Relaxed structures: MgAl

A uniaxial stress strained MgAl along [1-100]. Positive strain is tensile. Indices refer to the conventional cell of the ordered crystal (R-3m). On the cubic axes of the simpler crystal in which Mg and Al aren't told apart, [1-100] is of the type <211>. The atoms and the rest of the lattice relaxed, so that the only stress is the imposed one.

MgAl (R-3m), relaxed in PBE (CP2K):
{"group": "R-3m", "cell": {"a": 3.069, "c": 14.532}, "sites": [["Al", "3b", 0, 0, 0.5], ["Mg", "3a", 0, 0, 0]]}

MgAl (R-3m), +0.5% uniaxial strain along [1-100], relaxed in PBEsol (VASP):
{"group": "C2/m", "cell": {"a": 5.284, "b": 3.032, "c": 5.108, "beta": 110.18}, "sites": [["Al", "2d", 0, 0.5, 0.5], ["Mg", "2a", 0, 0, 0]]}

MgAl (R-3m), +0.5% uniaxial strain along [1-100], relaxed in PBE (CP2K):
{"group": "C2/m", "cell": {"a": 5.341, "b": 3.066, "c": 5.153, "beta": 110.18}, "sites": [["Al", "2d", 0, 0.5, 0.5], ["Mg", "2a", 0, 0, 0]]}

MgAl (R-3m), +1% uniaxial strain along [1-100], relaxed in PBEsol (VASP):
{"group": "C2/m", "cell": {"a": 5.31, "b": 3.029, "c": 5.105, "beta": 110.3}, "sites": [["Al", "2d", 0, 0.5, 0.5], ["Mg", "2a", 0, 0, 0]]}

MgAl (R-3m), +1% uniaxial strain along [1-100], relaxed in PBE (CP2K):
{"group": "C2/m", "cell": {"a": 5.368, "b": 3.067, "c": 5.146, "beta": 110.3}, "sites": [["Al", "2d", 0, 0.5, 0.5], ["Mg", "2a", 0, 0, 0]]}

MgAl (R-3m), +1.5% uniaxial strain along [1-100], relaxed in PBEsol (VASP):
{"group": "C2/m", "cell": {"a": 5.336, "b": 3.028, "c": 5.102, "beta": 110.4}, "sites": [["Al", "2d", 0, 0.5, 0.5], ["Mg", "2a", 0, 0, 0]]}

MgAl (R-3m), +1.5% uniaxial strain along [1-100], relaxed in PBE (CP2K):
{"group": "C2/m", "cell": {"a": 5.395, "b": 3.07, "c": 5.136, "beta": 110.41}, "sites": [["Al", "2d", 0, 0.5, 0.5], ["Mg", "2a", 0, 0, 0]]}

MgAl (R-3m), +1.5% uniaxial strain along [1-100], other dimensions held, relaxed in PBEsol (VASP):
{"group": "C2/m", "cell": {"a": 5.336, "b": 3.035, "c": 5.119, "beta": 110.33}, "sites": [["Al", "2d", 0, 0.5, 0.5], ["Mg", "2a", 0, 0, 0]]}

MgAl (R-3m), +1.5% uniaxial strain along [1-100], other dimensions held, relaxed in PBE (CP2K):
{"group": "C2/m", "cell": {"a": 5.395, "b": 3.069, "c": 5.167, "beta": 110.37}, "sites": [["Al", "2d", 0, 0.5, 0.5], ["Mg", "2a", 0, 0, 0]]}
